Al2In4P2As3Sb (P1)

This crystal was built from Al6P2As3Sb (Cm; itself made from AlAs by substitution) by replacing 66.7% of the Al by In in an ordered pattern.

How was it computed?
The geometry is from r2SCAN (our DFT code, 500 eV cutoff). Single-point runs followed with the hybrid HSE06 (VASP). Values from PBE (our DFT code) follow a separate relaxation.

Computing times, on virtual CPUs of a shared Intel Xeon (Granite Rapids) server
Method | k-points | One run
r2SCAN (our DFT code) | 5×5×4 | 3.5 min on 4 CPUs
r2SCAN (VASP) | 5×5×4 | not given
PBE (our DFT code) | 5×5×4 | 2.9 min on 2 CPUs
r2SCAN+D4 (our DFT code) | 5×5×4 | 3.2 min on 2 CPUs
HSE06 (VASP) | 3×3×2 | not given
One run is the wall time to compute the 12-atom cell from scratch, at fixed geometry with those k-points, plus any analysis of its bands, orbitals and charges, which differs between methods.

The formation energy's elemental references include orthorhombic P.

Where are the atoms?
Triclinic, P1 (No. 1), with a = 6.909 Å, b = 7.280 Å, c = 7.288 Å, α = 119.9°, β = 90.2°, γ = 90.1°
In (0.000, 0.007, 0.346), (0.513, 0.342, 0.357), (0.977, 0.322, 0.997), (0.502, 0.685, 0.995)
Al (0.996, 0.670, 0.658), (0.515, 0.976, 0.648)
P (0.885, 0.351, 0.356), (0.861, 0.976, 0.661)
As (0.384, 0.002, 0.353), (0.356, 0.685, 0.663), (0.884, 0.671, 0.983)
Sb (0.383, 0.314, 0.983)

What does the calculation predict?
Band gap (eV): r2SCAN gives 0.77, HSE06 gives 1.06, PBE gives 0.19
Formation energy (eV/atom): r2SCAN gives −0.421, PBE gives −0.285
Volume per atom (Å³): r2SCAN gives 26.49, PBE gives 27.27
Bulk modulus (GPa): PBE gives 55

In r2SCAN the gap is direct; the valence edge is mainly As p and Sb p; the conduction edge is mainly In s and P s. The tight-binding model GFN1-xTB has no result, as it failed a test of convergence.

What is known of its stability?
At 0 K, PBE finds no imaginary vibration at the zone centre. Its r2SCAN energy of mixing from Al6P2As3Sb and In6P2As3Sb in the Cm structure is −4 meV/atom.